Relaxed structures: B4NPAs2

In B4NPAs2, every B atom was replaced by Al or Ga. Each began in the structure of B4NPAs2, and the atoms and the lattice relaxed within its symmetry.

B4NPAs2 (Pmm2), unstable to distortion according to a learned potential, relaxed in PBE+D3(BJ) (VASP):
{"group": "Pmm2", "cell": {"a": 3.127, "b": 6.853, "c": 5.46}, "sites": [["As", "1c", 0.5, 0, 0.6851], ["As", "1d", 0.5, 0.5, 0.3158], ["B", "1a", 0, 0, 0.5057], ["B", "1b", 0, 0.5, 0.0967], ["B", "1c", 0.5, 0, 0.0272], ["B", "1d", 0.5, 0.5, 0.6953], ["N", "1b", 0, 0.5, 0.8246], ["P", "1a", 0, 0, 0.1829]]}

Ga4NPAs2 (Pmm2), unstable to distortion according to a learned potential, relaxed in PBE+D3(BJ) (VASP):
{"group": "Pmm2", "cell": {"a": 3.855, "b": 5.993, "c": 6.843}, "sites": [["As", "1c", 0.5, 0, 0.6683], ["As", "1d", 0.5, 0.5, 0.338], ["Ga", "1a", 0, 0, 0.4828], ["Ga", "1b", 0, 0.5, 0.1172], ["Ga", "1c", 0.5, 0, 0.0045], ["Ga", "1d", 0.5, 0.5, 0.7264], ["N", "1b", 0, 0.5, 0.8365], ["P", "1a", 0, 0, 0.1596]]}
